Relaxed structures: TiMoTe4

The amount of Sb in strained TiMoTe4 was varied, by putting it in place of one Te atom (next to 3 Mo) in cells of 24 and 6 atoms. In each cell the atoms and the lattice normal to the strained plane relaxed.

Sb substituting for Te (next to 3 Mo) in TiMoTe4 (P-6m2), under +1.5% of biaxial strain in the (0001) plane, 6.25% Sb, relaxed in rev-vdW-DF2 (VASP):
{"group": "P3m1", "cell": {"a": 7.382, "c": 13.482}, "sites": [["Mo", "1c", "2/3", "1/3", 0.498], ["Mo", "3d", 0.1685, 0.337, 0.499], ["Sb", "1a", 0, 0, 0.3693], ["Te", "1a", 0, 0, 0.6257], ["Te", "1c", "2/3", "1/3", 0.1338], ["Te", "1c", "2/3", "1/3", 0.8698], ["Te", "3d", 0.0006, 0.5003, 0.3691], ["Te", "3d", 0.1654, 0.3308, 0.1335], ["Te", "3d", 0.1671, 0.3343, 0.8691], ["Te", "3d", 0.5006, 0.0012, 0.6291], ["Ti", "1a", 0, 0, 0.9991], ["Ti", "3d", 0.0002, 0.5001, 0.0017]]}

Sb substituting for Te (next to 3 Mo) in TiMoTe4 (P-6m2), under +1.5% of biaxial strain in the (0001) plane, 25% Sb, relaxed in rev-vdW-DF2 (VASP):
6
Lattice="1.8455 -3.1965 0 1.8455 3.1965 0 0 0 13.3757" pbc="T T T"
Ti 0 0 0.041
Te 1.846 1.066 1.834
Sb 0 0 4.896
Mo 1.846 1.066 6.642
Te 0 0 8.386
Te 1.846 1.066 11.64
